Hexagonal Mo3Co3Ge2Si from first principles

This crystal was modelled from Ti3Co3Ge2Si (P-6; itself made from TiCoGe by substitution) by replacing Ti by Mo.

The geometry is from PBEsol (GPAW, 650 eV cutoff) under symmetry constraints. Single-point runs followed with r2SCAN (VASP). Values from the machine-learned potential MACE-MPA-0 follow a separate relaxation.

Computing times, on virtual CPUs of a shared server
Method | k-points | One run
PBEsol (GPAW) | 6×6×9 | 1.9 min on 4 CPUs
r2SCAN (VASP) | 6×6×9 | not given
MACE-MPA-0 | n/a | 1 s on 1 CPU
One run is the wall time to compute the 9-atom cell from scratch, at fixed geometry with those k-points, plus any analysis of its bands, orbitals and charges, which differs between methods.

The density of states is a broadened average over interpolated bands, and can be 20% or more from the value at the Fermi level itself. The properties listed below are for a state with no moment on Co.

The crystal is hexagonal (P-6). Its primitive cell in fractional coordinates:
a, b, c = 6.02, 6.02, 3.696 Å; α, β, γ = 90°, 90°, 120°
Si 0.6667 0.3333 0
Mo 0.582 0.0073 0.5
Mo 0.4253 0.418 0.5
Mo 0.9927 0.5747 0.5
Co 0.2539 0.0066 0
Co 0.7527 0.7461 0
Co 0.9934 0.2473 0
Ge 0.3333 0.6667 0
Ge 0 0 0.5

Property | Method and value
Formation energy (eV/atom) | PBEsol gives −0.275, MACE-MPA-0 gives −0.242
Volume per atom (Å³) | PBEsol gives 12.89, MACE-MPA-0 gives 12.97
Bulk modulus (GPa) | MACE-MPA-0 gives 221
Density of states at E_F (states/eV per atom) | PBEsol gives 1.29, r2SCAN gives 1.11

It has no band gap in PBEsol, and the states at the Fermi level are mainly Co d and Mo d.

At 0 K, MACE-MPA-0 finds no imaginary vibration in a supercell of 72 atoms.